Crystal record: Sr7CaAs4 (R3m)

This crystal was derived from Sr2P (R-3m) by replacing 12.5% of the Sr by Ca in an ordered pattern, then replacing P by As.

Method
We optimised the atoms and lattice with plane-wave r2SCAN, keeping the symmetry. For comparison we relaxed it with the hybrid HSE06, PBEsol and the machine-learned potential PET-MAD-S 1.6.

Computing times, on virtual CPUs of a shared AMD EPYC server
Method | k-points | One run
r2SCAN | 4×4×4 | 1.7 min on 1 CPU
PBEsol | 4×4×4 | 44 s on 1 CPU
r2SCAN+SOC | 4×4×4 | 1.8 min on 8 CPUs
HISS | 4×4×4 | 78 s on 8 CPUs
HSE06 | 4×4×4 | 76 s on 8 CPUs
PET-MAD-S 1.6 | n/a | under 1 s on 1 CPU
One run is the wall time to compute the 12-atom cell from scratch, at fixed geometry with those k-points, plus any analysis of its bands, orbitals and charges, which differs between methods.

HSE06 tends to make a metal's bands too wide and its moments too large, so a GGA is often nearer to measurement. The density of states is a broadened average over interpolated bands, and can be 20% or more from the value at the Fermi level itself.

Structure
data_Sr7CaAs4
_symmetry_space_group_name_H-M 'R3m'
_symmetry_Int_Tables_number 160
_cell_length_a 9.062
_cell_length_b 9.062
_cell_length_c 22.341
_cell_angle_alpha 90
_cell_angle_beta 90
_cell_angle_gamma 120
loop_
_atom_site_label
_atom_site_fract_x
_atom_site_fract_y
_atom_site_fract_z
As1 0 0 0.0009
As2 0.1648 0.3295 0.3315
Ca1 0 0 0.2712
Sr1 0.5015 0.003 0.2607
Sr2 0.1667 0.3333 0.0719
Sr3 0 0 0.7355

Properties
Property | r2SCAN | HSE06 | PBEsol | PET-MAD-S 1.6
Formation energy (eV/atom) | −1.053 | −0.977 | −0.856 | −1.090
Volume per atom (Å³) | 44.14 | 44.27 | 41.92 | 43.12
Bulk modulus (GPa) | n/a | n/a | 16 | 24
Density of states within 0.4 eV of E_F (states/eV per atom) | 0.48 | 0.42 | 0.58 | n/a
Shear modulus (GPa) | n/a | n/a | 8 | 16
Debye temperature from elasticity (K) | n/a | n/a | 153 | 215
Highest phonon at Γ (cm⁻¹) | 183 | 182 | 181 | 182

It has no band gap in r2SCAN. It has none in HISS or HSE06 either.

Stability
At 0 K, r2SCAN finds no imaginary vibration at the zone centre.